Relaxed structures: CdPbGeO4

Biaxial strain was applied to CdPbGeO4 in the (100) plane. Positive strain is tensile. Indices refer to the conventional cell of the ordered crystal (Pmc21). The atoms and the rest of the lattice relaxed, so that the only stress is the imposed one.

CdPbGeO4 (Pmc21), relaxed in HSEsol+SOC:
{"group": "Pmc2_1", "cell": {"a": 3.252, "b": 9.758, "c": 5.938}, "sites": [["Cd", "2b", 0.5, 0.4424, 0.035], ["Ge", "2b", 0.5, 0.0695, 0.0277], ["O", "2a", 0, 0.036, 0.62], ["O", "2a", 0, 0.4284, 0.3074], ["O", "2b", 0.5, 0.1723, 0.3002], ["O", "2b", 0.5, 0.3305, 0.7013], ["Pb", "2a", 0, 0.2469, 0.5084]]}

CdPbGeO4 (Pmc21), -0.8% biaxial strain in the (100) plane, relaxed in r2SCAN:
{"group": "Pmc2_1", "cell": {"a": 3.314, "b": 9.848, "c": 5.931}, "sites": [["Cd", "2b", 0.5, 0.4395, 0.046], ["Ge", "2b", 0.5, 0.0697, 0.0231], ["O", "2a", 0, 0.0342, 0.6155], ["O", "2a", 0, 0.4364, 0.3197], ["O", "2b", 0.5, 0.1854, 0.2768], ["O", "2b", 0.5, 0.3254, 0.7105], ["Pb", "2a", 0, 0.249, 0.5086]]}

CdPbGeO4 (Pmc21), -0.8% biaxial strain in the (100) plane, relaxed in PBEsol:
{"group": "Pmc2_1", "cell": {"a": 3.329, "b": 9.886, "c": 5.826}, "sites": [["Cd", "2b", 0.5, 0.4378, 0.0497], ["Ge", "2b", 0.5, 0.0656, 0.0149], ["O", "2a", 0, 0.0352, 0.6222], ["O", "2a", 0, 0.4408, 0.3232], ["O", "2b", 0.5, 0.191, 0.2632], ["O", "2b", 0.5, 0.3183, 0.7198], ["Pb", "2a", 0, 0.2505, 0.507]]}

CdPbGeO4 (Pmc21), -0.8% biaxial strain in the (100) plane, relaxed in HSE06:
{"group": "Pmc2_1", "cell": {"a": 3.301, "b": 9.817, "c": 5.959}, "sites": [["Cd", "2b", 0.5, 0.4414, 0.0378], ["Ge", "2b", 0.5, 0.0683, 0.0282], ["O", "2a", 0, 0.0376, 0.6194], ["O", "2a", 0, 0.43, 0.3101], ["O", "2b", 0.5, 0.1766, 0.294], ["O", "2b", 0.5, 0.3284, 0.7027], ["Pb", "2a", 0, 0.2475, 0.5076]]}

CdPbGeO4 (Pmc21), -0.8% biaxial strain in the (100) plane, relaxed in HSEsol+SOC:
{"group": "Pmc2_1", "cell": {"a": 3.271, "b": 9.68, "c": 5.893}, "sites": [["Cd", "2b", 0.5, 0.4403, 0.0391], ["Ge", "2b", 0.5, 0.0704, 0.0242], ["O", "2a", 0, 0.0352, 0.6177], ["O", "2a", 0, 0.4302, 0.3103], ["O", "2b", 0.5, 0.1754, 0.2957], ["O", "2b", 0.5, 0.3296, 0.7036], ["Pb", "2a", 0, 0.2472, 0.5094]]}

CdPbGeO4 (Pmc21), +0.8% biaxial strain in the (100) plane, relaxed in r2SCAN:
{"group": "Pmc2_1", "cell": {"a": 3.278, "b": 10.007, "c": 6.026}, "sites": [["Cd", "2b", 0.5, 0.444, 0.0371], ["Ge", "2b", 0.5, 0.0681, 0.031], ["O", "2a", 0, 0.0355, 0.6199], ["O", "2a", 0, 0.4321, 0.3121], ["O", "2b", 0.5, 0.1782, 0.2875], ["O", "2b", 0.5, 0.3281, 0.7056], ["Pb", "2a", 0, 0.2482, 0.5069]]}

CdPbGeO4 (Pmc21), +0.8% biaxial strain in the (100) plane, relaxed in PBEsol:
{"group": "Pmc2_1", "cell": {"a": 3.294, "b": 10.046, "c": 5.92}, "sites": [["Cd", "2b", 0.5, 0.443, 0.04], ["Ge", "2b", 0.5, 0.0631, 0.0241], ["O", "2a", 0, 0.0377, 0.6272], ["O", "2a", 0, 0.4354, 0.3135], ["O", "2b", 0.5, 0.1823, 0.2761], ["O", "2b", 0.5, 0.324, 0.7135], ["Pb", "2a", 0, 0.2501, 0.5056]]}

CdPbGeO4 (Pmc21), +0.8% biaxial strain in the (100) plane, relaxed in HSE06:
{"group": "Pmc2_1", "cell": {"a": 3.267, "b": 9.976, "c": 6.055}, "sites": [["Cd", "2b", 0.5, 0.4456, 0.0303], ["Ge", "2b", 0.5, 0.0662, 0.0354], ["O", "2a", 0, 0.0392, 0.6236], ["O", "2a", 0, 0.4271, 0.3051], ["O", "2b", 0.5, 0.1713, 0.3019], ["O", "2b", 0.5, 0.3299, 0.698], ["Pb", "2a", 0, 0.247, 0.5056]]}

CdPbGeO4 (Pmc21), +0.8% biaxial strain in the (100) plane, relaxed in HSEsol+SOC:
{"group": "Pmc2_1", "cell": {"a": 3.235, "b": 9.836, "c": 5.988}, "sites": [["Cd", "2b", 0.5, 0.4442, 0.0314], ["Ge", "2b", 0.5, 0.0684, 0.0313], ["O", "2a", 0, 0.0369, 0.622], ["O", "2a", 0, 0.427, 0.3051], ["O", "2b", 0.5, 0.1698, 0.3037], ["O", "2b", 0.5, 0.3311, 0.6992], ["Pb", "2a", 0, 0.2467, 0.5073]]}

CdPbGeO4 (Pmc21), +1.6% biaxial strain in the (100) plane, relaxed in r2SCAN:
{"group": "Pmc2_1", "cell": {"a": 3.263, "b": 10.086, "c": 6.074}, "sites": [["Cd", "2b", 0.5, 0.446, 0.0334], ["Ge", "2b", 0.5, 0.067, 0.0348], ["O", "2a", 0, 0.0363, 0.6221], ["O", "2a", 0, 0.4306, 0.3092], ["O", "2b", 0.5, 0.1755, 0.2914], ["O", "2b", 0.5, 0.3291, 0.7032], ["Pb", "2a", 0, 0.2481, 0.5058]]}

CdPbGeO4 (Pmc21), +1.6% biaxial strain in the (100) plane, relaxed in PBEsol:
{"group": "Pmc2_1", "cell": {"a": 3.28, "b": 10.125, "c": 5.967}, "sites": [["Cd", "2b", 0.5, 0.4456, 0.035], ["Ge", "2b", 0.5, 0.0611, 0.0292], ["O", "2a", 0, 0.0392, 0.6305], ["O", "2a", 0, 0.4331, 0.3087], ["O", "2b", 0.5, 0.178, 0.2822], ["O", "2b", 0.5, 0.3264, 0.7099], ["Pb", "2a", 0, 0.2501, 0.5045]]}

CdPbGeO4 (Pmc21), +1.6% biaxial strain in the (100) plane, relaxed in HSE06:
{"group": "Pmc2_1", "cell": {"a": 3.252, "b": 10.055, "c": 6.103}, "sites": [["Cd", "2b", 0.5, 0.4476, 0.0277], ["Ge", "2b", 0.5, 0.0649, 0.0387], ["O", "2a", 0, 0.0402, 0.6253], ["O", "2a", 0, 0.4265, 0.3038], ["O", "2b", 0.5, 0.1699, 0.3043], ["O", "2b", 0.5, 0.3303, 0.6959], ["Pb", "2a", 0, 0.247, 0.5045]]}

CdPbGeO4 (Pmc21), +1.6% biaxial strain in the (100) plane, relaxed in HSEsol+SOC:
{"group": "Pmc2_1", "cell": {"a": 3.219, "b": 9.914, "c": 6.035}, "sites": [["Cd", "2b", 0.5, 0.4461, 0.0285], ["Ge", "2b", 0.5, 0.0671, 0.0346], ["O", "2a", 0, 0.0381, 0.6238], ["O", "2a", 0, 0.4263, 0.3036], ["O", "2b", 0.5, 0.1682, 0.3062], ["O", "2b", 0.5, 0.3316, 0.6972], ["Pb", "2a", 0, 0.2468, 0.5062]]}

CdPbGeO4 (Pmc21), +1.6% biaxial strain in the (100) plane, other dimensions held, relaxed in r2SCAN:
{"group": "Pmc2_1", "cell": {"a": 3.295, "b": 10.086, "c": 6.074}, "sites": [["Cd", "2b", 0.5, 0.4465, 0.0321], ["Ge", "2b", 0.5, 0.0656, 0.0375], ["O", "2a", 0, 0.0371, 0.6237], ["O", "2a", 0, 0.4299, 0.3067], ["O", "2b", 0.5, 0.1743, 0.2934], ["O", "2b", 0.5, 0.3298, 0.7012], ["Pb", "2a", 0, 0.2484, 0.5054]]}

CdPbGeO4 (Pmc21), +1.6% biaxial strain in the (100) plane, other dimensions held, relaxed in PBEsol:
{"group": "Pmc2_1", "cell": {"a": 3.31, "b": 10.125, "c": 5.967}, "sites": [["Cd", "2b", 0.5, 0.4462, 0.0333], ["Ge", "2b", 0.5, 0.0594, 0.0324], ["O", "2a", 0, 0.0402, 0.6326], ["O", "2a", 0, 0.4322, 0.3053], ["O", "2b", 0.5, 0.1763, 0.285], ["O", "2b", 0.5, 0.3278, 0.7073], ["Pb", "2a", 0, 0.2504, 0.5041]]}

CdPbGeO4 (Pmc21), +1.6% biaxial strain in the (100) plane, other dimensions held, relaxed in HSE06:
{"group": "Pmc2_1", "cell": {"a": 3.283, "b": 10.055, "c": 6.103}, "sites": [["Cd", "2b", 0.5, 0.4479, 0.0267], ["Ge", "2b", 0.5, 0.0635, 0.041], ["O", "2a", 0, 0.0414, 0.6268], ["O", "2a", 0, 0.4257, 0.3017], ["O", "2b", 0.5, 0.169, 0.3059], ["O", "2b", 0.5, 0.3312, 0.694], ["Pb", "2a", 0, 0.2472, 0.5039]]}

CdPbGeO4 (Pmc21), +1.6% biaxial strain in the (100) plane, other dimensions held, relaxed in HSEsol+SOC:
{"group": "Pmc2_1", "cell": {"a": 3.252, "b": 9.914, "c": 6.035}, "sites": [["Cd", "2b", 0.5, 0.4464, 0.0273], ["Ge", "2b", 0.5, 0.0657, 0.0369], ["O", "2a", 0, 0.0391, 0.6254], ["O", "2a", 0, 0.4254, 0.3012], ["O", "2b", 0.5, 0.1671, 0.3084], ["O", "2b", 0.5, 0.3324, 0.6952], ["Pb", "2a", 0, 0.2469, 0.5056]]}
